Relaxed structures: Pt

One point defect at a time was put into pure Pt: Pt vacancy; H interstitial; N interstitial. The perfect cell has 27 atoms. Its lattice was held, and the atoms relaxed.

A neutral N interstitial in Pt (Fm-3m), 27-atom cell, relaxed in r2SCAN (VASP):
{"group": "F-43m", "cell": {"a": 11.83}, "sites": [["N", "4d", 0.25, 0.25, 0.75], ["Pt", "4a", 0, 0, 0], ["Pt", "16e", 0.1577, 0.1577, 0.6577], ["Pt", "16e", 0.167, 0.167, 0.333], ["Pt", "24f", 0, 0, 0.3333], ["Pt", "48h", 0.0006, 0.1664, 0.1664]]}
